Relaxed structures: Bi3SbTe6

Biaxial strain was applied to a sheet of Bi3SbTe6 in its plane. Positive strain is tensile. Only the atoms relaxed in the strained cells.

A sheet of Bi3SbTe6, -3% biaxial strain in its plane, relaxed in PBEsol (GPAW):
10
Lattice="0 4.1779 0 -7.2535 0 0 0 0 20.5174" pbc="T T F"
Te -4.86 0 6.432
Te -1.183 2.089 6.398
Bi -2.421 0 8.165
Bi -6.049 2.089 8.259
Te -0.037 0 10.338
Te -3.591 2.089 10.297
Bi -4.84 0 12.341
Sb -1.195 2.089 12.378
Te -2.361 0 14.098
Te -6.106 2.089 14.123

A sheet of Bi3SbTe6, -1.5% biaxial strain in its plane, relaxed in PBEsol (GPAW):
10
Lattice="0 4.2425 0 -7.3657 0 0 0 0 20.5174" pbc="T T F"
Te -4.929 0 6.486
Te -1.205 2.121 6.463
Bi -2.459 0 8.203
Bi -6.14 2.121 8.28
Te -0.03 0 10.332
Te -3.652 2.121 10.302
Bi -4.916 0 12.322
Sb -1.213 2.121 12.339
Te -2.39 0 14.035
Te -6.21 2.121 14.068

A sheet of Bi3SbTe6, +1.5% biaxial strain in its plane, relaxed in PBEsol (GPAW):
10
Lattice="0 4.3717 0 -7.59 0 0 0 0 20.5174" pbc="T T F"
Te -5.07 0 6.601
Te -1.249 2.186 6.588
Bi -2.535 0 8.269
Bi -6.324 2.186 8.329
Te -0.02 0 10.325
Te -3.775 2.186 10.307
Bi -5.069 0 12.273
Sb -1.249 2.186 12.273
Te -2.453 0 13.914
Te -6.411 2.186 13.951

A sheet of Bi3SbTe6, +3% biaxial strain in its plane, relaxed in PBEsol (GPAW):
10
Lattice="0 4.4363 0 -7.7022 0 0 0 0 20.5174" pbc="T T F"
Te -5.14 0 6.658
Te -1.272 2.218 6.651
Bi -2.574 0 8.301
Bi -6.415 2.218 8.355
Te -0.013 0 10.321
Te -3.839 2.218 10.309
Bi -5.146 0 12.246
Sb -1.265 2.218 12.242
Te -2.484 0 13.853
Te -6.512 2.218 13.893
